C2H10N2Te5 (P21212)

This crystal was built from C2H10N2O5 (P21212) by replacing O by Te.

r2SCAN+D3(BJ): meta-GGA DFT (our DFT code), gave the structure
HSE06+D3(BJ): hybrid DFT (our DFT code), at the r2SCAN+D3(BJ) geometry
rVV10: plane-wave DFT (our DFT code), relaxed for itself

Computing times, on virtual CPUs of a shared AMD EPYC server
Method | k-points | One run
r2SCAN+D3(BJ) (our DFT code) | 4×3×8 | 2.9 min on 4 CPUs
r2SCAN+D3(BJ) (VASP) | 4×3×8 | not given
rVV10 (our DFT code) | 4×3×8 | 3.1 min on 2 CPUs
LAK (VASP) | 4×3×8 | not given
HSE06+D3(BJ) (our DFT code) | 4×3×8 | 1.8 min on 16 CPUs
One run is the wall time to compute the 38-atom cell from scratch, at fixed geometry with those k-points, plus any analysis of its bands, orbitals and charges, which differs between methods.

An atom moved by 2.0 Å as the cell relaxed, so its bonds may not be those that it was built with. The cell's proportions changed by 51% as it relaxed. The formation energy's elemental references include diamond-cubic C. HSE06+D3(BJ) tends to make a metal's bands too wide and its moments too large, so a GGA is often nearer to measurement. The density of states is a broadened average over interpolated bands, and can be 20% or more from the value at the Fermi level itself.

data_C2H10N2Te5
_symmetry_space_group_name_H-M 'P21212'
_symmetry_Int_Tables_number 18
_cell_length_a 12.279
_cell_length_b 12.503
_cell_length_c 3.699
_cell_angle_alpha 90
_cell_angle_beta 90
_cell_angle_gamma 90
loop_
_atom_site_label
_atom_site_fract_x
_atom_site_fract_y
_atom_site_fract_z
H1 0.2811 0.1594 0.6505
H2 0.3538 0.2336 0.3487
H3 0.2832 0.295 0.6708
H4 0.215 0.2307 0.3397
H5 0.0972 0.5122 0.3473
C1 0.0434 0.0342 0.0025
N1 0.2837 0.2291 0.5022
Te1 0.2938 0.4801 0.0011
Te2 0.5318 0.2974 0.0047
Te3 0.5 0 0.3383

In r2SCAN+D3(BJ) it is unstable against its elements.

Method | Formation energy (eV/atom) | Volume per atom (Å³) | Density of states within 0.4 eV of E_F (states/eV per atom)
r2SCAN+D3(BJ) | 0.056 | 14.94 | 0.14
HSE06+D3(BJ) | n/a | n/a | 0.10
rVV10 | 0.072 | 15.39 | 0.17

It has no band gap in r2SCAN+D3(BJ), and the states at the Fermi level are mainly Te p. It has none in HSE06+D3(BJ) either.